Relaxed structures: Na2PdC2

One point defect at a time was put into strained Na2PdC2: Pd-on-Na antisite; C interstitial. The perfect cell has 30 atoms. Its lattice was held, and the atoms relaxed.

Na2PdC2 (P-3m1), under -2% of biaxial strain in the (0001) plane (on the ordered crystal's own axes), relaxed in optB86b-vdW (VASP):
{"group": "P-3m1", "cell": {"a": 4.37, "c": 5.266}, "sites": [["C", "2c", 0, 0, 0.3798], ["Na", "2d", "1/3", "2/3", 0.282], ["Pd", "1a", 0, 0, 0]]}

A neutral Pd-on-Na antisite in Na2PdC2 (P-3m1), under -2% of biaxial strain in the (0001) plane (on the ordered crystal's own axes), 30-atom cell, spin-polarized, relaxed in PBEsol (GPAW):
{"group": "P31m", "cell": {"a": 7.568, "c": 10.444}, "sites": [["C", "3c", 0, 0.2877, 0.692], ["C", "3c", 0, 0.321, 0.3102], ["C", "3c", 0, 0.3365, 0.189], ["C", "3c", 0, 0.3374, 0.8094], ["Na", "1a", 0, 0, 0.1436], ["Na", "2b", "1/3", "2/3", 0.1391], ["Na", "2b", "1/3", "2/3", 0.6421], ["Na", "3c", 0, 0.6498, 0.3611], ["Na", "3c", 0, 0.6836, 0.8542], ["Pd", "1a", 0, 0, 0.6496], ["Pd", "3c", 0, 0.2962, 0.5], ["Pd", "3c", 0, 0.35, 0.9988]]}

A neutral Pd-on-Na antisite in Na2PdC2 (P-3m1), under -2% of biaxial strain in the (0001) plane (on the ordered crystal's own axes), 30-atom cell, spin-polarized, relaxed in optB86b-vdW (VASP):
{"group": "P31m", "cell": {"a": 7.568, "c": 10.533}, "sites": [["C", "3c", 0, 0.2938, 0.692], ["C", "3c", 0, 0.3231, 0.3097], ["C", "3c", 0, 0.3363, 0.1894], ["C", "3c", 0, 0.3406, 0.8088], ["Na", "1a", 0, 0, 0.1418], ["Na", "2b", "1/3", "2/3", 0.1404], ["Na", "2b", "1/3", "2/3", 0.644], ["Na", "3c", 0, 0.6528, 0.3617], ["Na", "3c", 0, 0.6851, 0.8533], ["Pd", "1a", 0, 0, 0.6476], ["Pd", "3c", 0, 0.3017, 0.5002], ["Pd", "3c", 0, 0.3499, 0.9988]]}
